Relaxed structures: Sc4In3N7

The amount of Lu in Sc4In3N7 was varied, by putting it in place of one Sc atom (site 1 of 2) in cells of 56, 28 and 14 atoms. In each cell the atoms and the lattice relaxed.

Sc4In3N7 (R3), relaxed in rSCAN (VASP):
{"group": "R3", "cell": {"a": 8.55, "c": 7.921}, "sites": [["In", "9b", 0.0449, 0.2382, 0.6672], ["N", "3a", 0, 0, 0.4908], ["N", "9b", 0.0527, 0.233, 0.1663], ["N", "9b", 0.1389, 0.7107, 0.5032], ["Sc", "3a", 0, 0, 0.0005], ["Sc", "9b", 0.1424, 0.7141, 0.9996]]}

Lu substituting for Sc (site 1 of 2) in Sc4In3N7 (R3), 6.25% Lu, relaxed in HSE06 (our DFT code):
{"group": "R3", "cell": {"a": 8.542, "c": 31.648}, "sites": [["In", "9b", 0.1391, 0.4272, 0.7504], ["In", "9b", 0.1403, 0.4286, 0.5], ["In", "9b", 0.1403, 0.4285, 0.2498], ["In", "9b", 0.1404, 0.4301, 0.9999], ["Lu", "3a", 0, 0, 0.0006], ["N", "3a", 0, 0, 0.1271], ["N", "3a", 0, 0, 0.3774], ["N", "3a", 0, 0, 0.6276], ["N", "3a", 0, 0, 0.8773], ["N", "9b", 0.0429, 0.8051, 0.5407], ["N", "9b", 0.0431, 0.8053, 0.2909], ["N", "9b", 0.0437, 0.8059, 0.791], ["N", "9b", 0.045, 0.8009, 0.0418], ["N", "9b", 0.1492, 0.4281, 0.6241], ["N", "9b", 0.1525, 0.434, 0.3751], ["N", "9b", 0.153, 0.4335, 0.1253], ["N", "9b", 0.1539, 0.4339, 0.8749], ["Sc", "3a", 0, 0, 0.2497], ["Sc", "3a", 0, 0, 0.4999], ["Sc", "3a", 0, 0, 0.7501], ["Sc", "9b", 0.0449, 0.8092, 0.6666], ["Sc", "9b", 0.0472, 0.8078, 0.9162], ["Sc", "9b", 0.0475, 0.8092, 0.4168], ["Sc", "9b", 0.0477, 0.8094, 0.1666]]}

Lu substituting for Sc (site 1 of 2) in Sc4In3N7 (R3), 6.25% Lu, relaxed in PBEsol (our DFT code):
{"group": "R3", "cell": {"a": 8.526, "c": 31.599}, "sites": [["In", "9b", 0.1385, 0.4273, 0.7503], ["In", "9b", 0.1397, 0.43, 0.9998], ["In", "9b", 0.1397, 0.4287, 0.5], ["In", "9b", 0.1398, 0.4286, 0.2497], ["Lu", "3a", 0, 0, 0.0006], ["N", "3a", 0, 0, 0.1274], ["N", "3a", 0, 0, 0.3777], ["N", "3a", 0, 0, 0.6279], ["N", "3a", 0, 0, 0.8777], ["N", "9b", 0.0424, 0.8044, 0.5406], ["N", "9b", 0.0426, 0.8046, 0.2907], ["N", "9b", 0.0431, 0.805, 0.7909], ["N", "9b", 0.0442, 0.8003, 0.0416], ["N", "9b", 0.1514, 0.4297, 0.6242], ["N", "9b", 0.1542, 0.4351, 0.3752], ["N", "9b", 0.1548, 0.4345, 0.1253], ["N", "9b", 0.1556, 0.4351, 0.8749], ["Sc", "3a", 0, 0, 0.2495], ["Sc", "3a", 0, 0, 0.4997], ["Sc", "3a", 0, 0, 0.7499], ["Sc", "9b", 0.0448, 0.809, 0.6667], ["Sc", "9b", 0.047, 0.8078, 0.9164], ["Sc", "9b", 0.0475, 0.8092, 0.4169], ["Sc", "9b", 0.0476, 0.8091, 0.1667]]}

Lu substituting for Sc (site 1 of 2) in Sc4In3N7 (R3), 6.25% Lu, relaxed in r2SCAN (our DFT code):
{"group": "R3", "cell": {"a": 8.565, "c": 31.736}, "sites": [["In", "9b", 0.1392, 0.4272, 0.7503], ["In", "9b", 0.1403, 0.4285, 0.2498], ["In", "9b", 0.1403, 0.4286, 0.5], ["In", "9b", 0.1404, 0.4299, 0.9999], ["Lu", "3a", 0, 0, 0.0005], ["N", "3a", 0, 0, 0.1271], ["N", "3a", 0, 0, 0.3774], ["N", "3a", 0, 0, 0.6276], ["N", "3a", 0, 0, 0.8774], ["N", "9b", 0.043, 0.8051, 0.5407], ["N", "9b", 0.0432, 0.8052, 0.2908], ["N", "9b", 0.0437, 0.8058, 0.791], ["N", "9b", 0.0448, 0.8013, 0.0417], ["N", "9b", 0.1499, 0.429, 0.6242], ["N", "9b", 0.1527, 0.4342, 0.3751], ["N", "9b", 0.1532, 0.4337, 0.1253], ["N", "9b", 0.154, 0.4342, 0.8749], ["Sc", "3a", 0, 0, 0.2496], ["Sc", "3a", 0, 0, 0.4997], ["Sc", "3a", 0, 0, 0.7499], ["Sc", "9b", 0.0448, 0.8091, 0.6667], ["Sc", "9b", 0.047, 0.8078, 0.9164], ["Sc", "9b", 0.0472, 0.809, 0.4169], ["Sc", "9b", 0.0476, 0.8092, 0.1667]]}

Lu substituting for Sc (site 1 of 2) in Sc4In3N7 (R3), 12.5% Lu, relaxed in HSE06 (our DFT code):
{"group": "R3", "cell": {"a": 8.562, "c": 15.858}, "sites": [["In", "9b", 0.1393, 0.7122, 0.4996], ["In", "9b", 0.1405, 0.7104, 0.0001], ["Lu", "3a", 0, 0, 0.9989], ["N", "3a", 0, 0, 0.2453], ["N", "3a", 0, 0, 0.7453], ["N", "9b", 0.0428, 0.2372, 0.418], ["N", "9b", 0.0438, 0.2435, 0.9167], ["N", "9b", 0.149, 0.721, 0.7514], ["N", "9b", 0.1532, 0.7188, 0.2502], ["Sc", "3a", 0, 0, 0.5003], ["Sc", "9b", 0.0454, 0.2357, 0.6669], ["Sc", "9b", 0.0475, 0.2395, 0.1673]]}

Lu substituting for Sc (site 1 of 2) in Sc4In3N7 (R3), 12.5% Lu, relaxed in PBEsol (our DFT code):
{"group": "R3", "cell": {"a": 8.544, "c": 15.83}, "sites": [["In", "9b", 0.1388, 0.7116, 0.4997], ["In", "9b", 0.1399, 0.7098, 0.0002], ["Lu", "3a", 0, 0, 0.9988], ["N", "3a", 0, 0, 0.2446], ["N", "3a", 0, 0, 0.7447], ["N", "9b", 0.0423, 0.2375, 0.4183], ["N", "9b", 0.0432, 0.2434, 0.9172], ["N", "9b", 0.1513, 0.7217, 0.7512], ["N", "9b", 0.1548, 0.7193, 0.2501], ["Sc", "3a", 0, 0, 0.5006], ["Sc", "9b", 0.0452, 0.2359, 0.6668], ["Sc", "9b", 0.0474, 0.2393, 0.1669]]}

Lu substituting for Sc (site 1 of 2) in Sc4In3N7 (R3), 12.5% Lu, relaxed in r2SCAN (our DFT code):
{"group": "R3", "cell": {"a": 8.583, "c": 15.899}, "sites": [["In", "9b", 0.1393, 0.7121, 0.4996], ["In", "9b", 0.1405, 0.7105, 0.0001], ["Lu", "3a", 0, 0, 0.9991], ["N", "3a", 0, 0, 0.2453], ["N", "3a", 0, 0, 0.7453], ["N", "9b", 0.043, 0.2374, 0.4181], ["N", "9b", 0.0438, 0.243, 0.9169], ["N", "9b", 0.1498, 0.7209, 0.7512], ["N", "9b", 0.1534, 0.7188, 0.2502], ["Sc", "3a", 0, 0, 0.5005], ["Sc", "9b", 0.0453, 0.2358, 0.6668], ["Sc", "9b", 0.0472, 0.2392, 0.1671]]}

Lu substituting for Sc (site 1 of 2) in Sc4In3N7 (R3), 25% Lu, relaxed in HSE06 (our DFT code):
{"group": "R3", "cell": {"a": 8.6, "c": 7.964}, "sites": [["In", "9b", 0.0442, 0.2379, 0.6656], ["Lu", "3a", 0, 0, 0.9979], ["N", "3a", 0, 0, 0.4906], ["N", "9b", 0.0535, 0.2377, 0.1702], ["N", "9b", 0.1337, 0.7094, 0.4993], ["Sc", "9b", 0.1419, 0.7119, 0.002]]}

Lu substituting for Sc (site 1 of 2) in Sc4In3N7 (R3), 25% Lu, relaxed in PBEsol (our DFT code):
{"group": "R3", "cell": {"a": 8.579, "c": 7.946}, "sites": [["In", "9b", 0.0436, 0.2379, 0.6659], ["Lu", "3a", 0, 0, 0.9978], ["N", "3a", 0, 0, 0.4894], ["N", "9b", 0.0541, 0.2361, 0.1699], ["N", "9b", 0.1332, 0.7087, 0.5005], ["Sc", "9b", 0.1418, 0.7119, 0.0014]]}

Lu substituting for Sc (site 1 of 2) in Sc4In3N7 (R3), 25% Lu, relaxed in r2SCAN (our DFT code):
{"group": "R3", "cell": {"a": 8.617, "c": 7.981}, "sites": [["In", "9b", 0.0442, 0.238, 0.6657], ["Lu", "3a", 0, 0, 0.9983], ["N", "3a", 0, 0, 0.4906], ["N", "9b", 0.0535, 0.2369, 0.1698], ["N", "9b", 0.1342, 0.7095, 0.4999], ["Sc", "9b", 0.1417, 0.7118, 0.0016]]}

Lu substituting for Sc (site 1 of 2) in Sc4In3N7 (R3), 25% Lu, relaxed in rSCAN (VASP):
{"group": "R3", "cell": {"a": 8.622, "c": 7.987}, "sites": [["In", "9b", 0.0445, 0.2381, 0.6658], ["Lu", "3a", 0, 0, 0.9982], ["N", "3a", 0, 0, 0.4909], ["N", "9b", 0.0533, 0.2371, 0.1699], ["N", "9b", 0.1341, 0.7095, 0.4998], ["Sc", "9b", 0.1419, 0.7118, 0.0015]]}
